Relaxed structures: SnC6

In SnC6, every Sn atom was replaced by Mg, Ga, Cd or Pb. Each began in the structure of SnC6, and the atoms and the lattice relaxed within its symmetry.

PbC6 (P6/mmm), unstable to distortion according to a learned potential, relaxed in PBE (VASP):
{"group": "P6/mmm", "cell": {"a": 4.249, "c": 7.706}, "sites": [["C", "6k", 0, 0.3333, 0.5], ["Pb", "1a", 0, 0, 0]]}

CdC6 (P6/mmm), held on the lattice of SnC6, relaxed in PBE (VASP):
{"group": "P6/mmm", "cell": {"a": 4.247, "c": 7.722}, "sites": [["C", "6k", 0, 0.3333, 0.5], ["Cd", "1a", 0, 0, 0]]}
